Hexagonal PdCo3 from first principles

This crystal was derived from IrCo3 (P-6m2; itself made from Co by substitution) by replacing Ir by Pd.

How was it computed?
PBE: plane-wave DFT (VASP), gave the structure
MACE-MPA-0: machine-learned potential, relaxed for itself
SCAN: meta-GGA DFT (VASP), relaxed for itself

Computing times, on virtual CPUs of a shared server
Method | k-points | One run
PBE (VASP) | 16×16×5 | 1.7 min on 1 CPU
SCAN (VASP) | 16×16×5 | 3.1 min on 4 CPUs
MACE-MPA-0 | n/a | under 1 s on 1 CPU
One run is the wall time to compute the 4-atom cell from scratch, at fixed geometry with those k-points, plus any analysis of its bands, orbitals and charges, which differs between methods.

The plasma energy is the unscreened one, from the bands' slopes on the Fermi surface, which was sampled on a fine grid of its own, and not on the k-mesh. It is not the plasmon's energy, which is shifted by transitions between bands. Among metals that have been measured, Drude fits to optical data mostly come within 10% of such values for simple and noble metals. They are up to about 40% lower for transition metals and their compounds, and lower still for strongly correlated ones. The mean over directions is a root mean square. The spins were started parallel, and another order may lie lower.

Where are the atoms?
The crystal is hexagonal (P-6m2). Its primitive cell in POSCAR format:
PdCo3
1.0
2.6074 0 0
-1.3037 2.2581 0
0 0 8.2692
Co Pd
3 1
Direct
0.3333 0.6667 0.7655
0.6667 0.3333 0
0.3333 0.6667 0.2345
0.6667 0.3333 0.5

What does the calculation predict?
Property | PBE | MACE-MPA-0 | SCAN
Formation energy (eV/atom) | 0.077 | 0.075 | n/a
Spin moment per atom (μB) | 1.38 | n/a | 1.44
Volume per atom (Å³) | 12.17 | 12.20 | 11.81
Drude plasma energy (mean over directions), in eV | 5.83 | n/a | n/a

It has no band gap in PBE, and the states at the Fermi level are mainly Co d.

What is known of its stability?
At 0 K, PBE in the program GPAW finds no imaginary vibration at the zone centre. In PBE it is unstable against its elements.